Relaxed structures: HInO2

In HInO2, every O atom was replaced by S or Se. Each began in the structure of HInO2, and the atoms and the lattice relaxed within its symmetry.

HInO2 (R3m), relaxed in HSE06 (VASP):
{"group": "R3m", "cell": {"a": 3.322, "c": 13.986}, "sites": [["H", "3a", 0, 0, 0.4862], ["In", "3a", 0, 0, 0.9981], ["O", "3a", 0, 0, 0.4134], ["O", "3a", 0, 0, 0.5968]]}

HInO2 (R3m), relaxed in PBEsol (Quantum ESPRESSO):
{"group": "R3m", "cell": {"a": 3.309, "c": 13.709}, "sites": [["H", "3a", 0, 0, 0.493], ["In", "3a", 0, 0, 0.9984], ["O", "3a", 0, 0, 0.4119], ["O", "3a", 0, 0, 0.5912]]}

HInS2 (R3m), unstable to distortion according to a learned potential, relaxed in PBEsol (Quantum ESPRESSO) (doubtful: two programs disagree under PBEsol):
{"group": "R3m", "cell": {"a": 3.873, "c": 18.629}, "sites": [["H", "3a", 0, 0, 0.4871], ["In", "3a", 0, 0, 0.9994], ["S", "3a", 0, 0, 0.4107], ["S", "3a", 0, 0, 0.5973]]}

HInS2 (R3m), unstable to distortion according to a learned potential, relaxed in r2SCAN (VASP) (doubtful: two programs disagree under PBEsol):
{"group": "R3m", "cell": {"a": 3.893, "c": 19.377}, "sites": [["H", "3a", 0, 0, 0.4815], ["In", "3a", 0, 0, 0.0001], ["S", "3a", 0, 0, 0.4109], ["S", "3a", 0, 0, 0.6019]]}

HInS2 (R3m), unstable to distortion according to a learned potential, relaxed in PBEsol+D3(BJ) (SIESTA):
{"group": "R3m", "cell": {"a": 3.856, "c": 18.105}, "sites": [["H", "3a", 0, 0, 0.4999], ["In", "3a", 0, 0, 0.9962], ["S", "3a", 0, 0, 0.4039], ["S", "3a", 0, 0, 0.5852]]}

HInSe2 (R3m), unstable to distortion according to a learned potential, relaxed in PBEsol (Quantum ESPRESSO):
{"group": "R3m", "cell": {"a": 4.057, "c": 19.699}, "sites": [["H", "3a", 0, 0, 0.4891], ["In", "3a", 0, 0, 0.9994], ["Se", "3a", 0, 0, 0.4096], ["Se", "3a", 0, 0, 0.5963]]}

HInSe2 (R3m), unstable to distortion according to a learned potential, relaxed in r2SCAN (VASP):
{"group": "R3m", "cell": {"a": 4.077, "c": 20.574}, "sites": [["H", "3a", 0, 0, 0.4826], ["In", "3a", 0, 0, 0.0004], ["Se", "3a", 0, 0, 0.4099], ["Se", "3a", 0, 0, 0.6016]]}
